Relaxed structures: CdBe4SSe4

In CdBe4SSe4, every Cd atom was replaced by Mg, Zn or Pb. Each began in the structure of CdBe4SSe4, and the atoms and the lattice relaxed within its symmetry.

CdBe4SSe4 (I-4m2), relaxed in HSE06:
{"group": "I-4m2", "cell": {"a": 3.691, "c": 27.082}, "sites": [["Be", "4e", 0, 0, 0.1137], ["Be", "4e", 0, 0, 0.292], ["Cd", "2b", 0, 0, 0.5], ["S", "2c", 0, 0.5, 0.25], ["Se", "4f", 0, 0.5, 0.0678], ["Se", "4f", 0, 0.5, 0.6609]]}

MgBe4SSe4 (I-4m2), relaxed in PBEsol:
{"group": "I-4m2", "cell": {"a": 3.662, "c": 26.67}, "sites": [["Be", "4e", 0, 0, 0.1119], ["Be", "4e", 0, 0, 0.2925], ["Mg", "2b", 0, 0, 0.5], ["S", "2c", 0, 0.5, 0.25], ["Se", "4f", 0, 0.5, 0.0647], ["Se", "4f", 0, 0.5, 0.6596]]}

MgBe4SSe4 (I-4m2), relaxed in r2SCAN:
{"group": "I-4m2", "cell": {"a": 3.687, "c": 26.765}, "sites": [["Be", "4e", 0, 0, 0.1114], ["Be", "4e", 0, 0, 0.2928], ["Mg", "2b", 0, 0, 0.5], ["S", "2c", 0, 0.5, 0.25], ["Se", "4f", 0, 0.5, 0.0639], ["Se", "4f", 0, 0.5, 0.6593]]}

ZnBe4SSe4 (I-4m2), relaxed in PBEsol:
{"group": "I-4m2", "cell": {"a": 3.647, "c": 26.033}, "sites": [["Be", "4e", 0, 0, 0.108], ["Be", "4e", 0, 0, 0.2937], ["S", "2c", 0, 0.5, 0.25], ["Se", "4f", 0, 0.5, 0.0597], ["Se", "4f", 0, 0.5, 0.6571], ["Zn", "2b", 0, 0, 0.5]]}

ZnBe4SSe4 (I-4m2), relaxed in r2SCAN:
{"group": "I-4m2", "cell": {"a": 3.67, "c": 26.203}, "sites": [["Be", "4e", 0, 0, 0.1078], ["Be", "4e", 0, 0, 0.2939], ["S", "2c", 0, 0.5, 0.25], ["Se", "4f", 0, 0.5, 0.0594], ["Se", "4f", 0, 0.5, 0.6569], ["Zn", "2b", 0, 0, 0.5]]}

PbBe4SSe4 (I-4m2), unstable to distortion according to a learned potential, relaxed in PBEsol:
{"group": "I-4m2", "cell": {"a": 3.679, "c": 28.582}, "sites": [["Be", "4e", 0, 0, 0.1216], ["Be", "4e", 0, 0, 0.2895], ["Pb", "2b", 0, 0, 0.5], ["S", "2c", 0, 0.5, 0.25], ["Se", "4f", 0, 0.5, 0.0784], ["Se", "4f", 0, 0.5, 0.666]]}

PbBe4SSe4 (I-4m2), unstable to distortion according to a learned potential, relaxed in r2SCAN:
{"group": "I-4m2", "cell": {"a": 3.708, "c": 28.764}, "sites": [["Be", "4e", 0, 0, 0.1216], ["Be", "4e", 0, 0, 0.2897], ["Pb", "2b", 0, 0, 0.5], ["S", "2c", 0, 0.5, 0.25], ["Se", "4f", 0, 0.5, 0.0783], ["Se", "4f", 0, 0.5, 0.666]]}

PbBe4SSe4 (I-4m2), held on the lattice of CdBe4SSe4, relaxed in HSE06:
{"group": "I-4m2", "cell": {"a": 3.691, "c": 27.082}, "sites": [["Be", "4e", 0, 0, 0.1227], ["Be", "4e", 0, 0, 0.289], ["Pb", "2b", 0, 0, 0.5], ["S", "2c", 0, 0.5, 0.25], ["Se", "4f", 0, 0.5, 0.0797], ["Se", "4f", 0, 0.5, 0.6668]]}

PbBe4SSe4 (I-4m2), held on the lattice of CdBe4SSe4, relaxed in PBEsol:
{"group": "I-4m2", "cell": {"a": 3.674, "c": 26.936}, "sites": [["Be", "4e", 0, 0, 0.1227], ["Be", "4e", 0, 0, 0.2888], ["Pb", "2b", 0, 0, 0.5], ["S", "2c", 0, 0.5, 0.25], ["Se", "4f", 0, 0.5, 0.0798], ["Se", "4f", 0, 0.5, 0.6669]]}

PbBe4SSe4 (I-4m2), held on the lattice of CdBe4SSe4, relaxed in r2SCAN:
{"group": "I-4m2", "cell": {"a": 3.699, "c": 27.145}, "sites": [["Be", "4e", 0, 0, 0.1226], ["Be", "4e", 0, 0, 0.2891], ["Pb", "2b", 0, 0, 0.5], ["S", "2c", 0, 0.5, 0.25], ["Se", "4f", 0, 0.5, 0.0796], ["Se", "4f", 0, 0.5, 0.6667]]}
